Relaxed structures: CsClF2

In CsClF2, every Cs atom was replaced by Li, Na, K or Rb. Each began in the structure of CsClF2, and the atoms and the lattice relaxed within its symmetry.

CsClF2 (C2/m), relaxed in r2SCAN:
{"group": "C2/m", "cell": {"a": 8.534, "b": 4.927, "c": 5.553, "beta": 102.68}, "sites": [["Cl", "2d", 0, 0.5, 0.5], ["Cs", "2a", 0, 0, 0], ["F", "4i", 0.1432, 0.5, 0.8074]]}

LiClF2 (C2/m), relaxed in r2SCAN:
{"group": "C2/m", "cell": {"a": 5.71, "b": 3.313, "c": 5.552, "beta": 98.98}, "sites": [["Cl", "2d", 0, 0.5, 0.5], ["F", "4i", 0.1434, 0.5, 0.8309], ["Li", "2a", 0, 0, 0]]}

NaClF2 (C2/m), relaxed in PBEsol:
{"group": "C2/m", "cell": {"a": 6.462, "b": 3.717, "c": 5.772, "beta": 103.9}, "sites": [["Cl", "2d", 0, 0.5, 0.5], ["F", "4i", 0.1316, 0.5, 0.8273], ["Na", "2a", 0, 0, 0]]}

NaClF2 (C2/m), relaxed in r2SCAN:
{"group": "C2/m", "cell": {"a": 6.371, "b": 3.682, "c": 5.578, "beta": 99.69}, "sites": [["Cl", "2d", 0, 0.5, 0.5], ["F", "4i", 0.1429, 0.5, 0.8238], ["Na", "2a", 0, 0, 0]]}

KClF2 (C2/m), relaxed in r2SCAN:
{"group": "C2/m", "cell": {"a": 7.461, "b": 4.34, "c": 5.28, "beta": 98.11}, "sites": [["Cl", "2d", 0, 0.5, 0.5], ["F", "4i", 0.1505, 0.5, 0.8147], ["K", "2a", 0, 0, 0]]}

RbClF2 (C2/m), relaxed in r2SCAN:
{"group": "C2/m", "cell": {"a": 7.919, "b": 4.617, "c": 5.348, "beta": 99.32}, "sites": [["Cl", "2d", 0, 0.5, 0.5], ["F", "4i", 0.1482, 0.5, 0.8097], ["Rb", "2a", 0, 0, 0]]}

RbClF2 (C2/m), held on the lattice of CsClF2, relaxed in PBEsol:
{"group": "C2/m", "cell": {"a": 8.576, "b": 4.845, "c": 5.592, "beta": 104.33}, "sites": [["Cl", "2d", 0, 0.5, 0.5], ["F", "4i", 0.1331, 0.5, 0.8204], ["Rb", "2a", 0, 0, 0]]}

RbClF2 (C2/m), held on the lattice of CsClF2, relaxed in r2SCAN:
{"group": "C2/m", "cell": {"a": 8.542, "b": 4.926, "c": 5.557, "beta": 102.84}, "sites": [["Cl", "2d", 0, 0.5, 0.5], ["F", "4i", 0.1342, 0.5, 0.8176], ["Rb", "2a", 0, 0, 0]]}
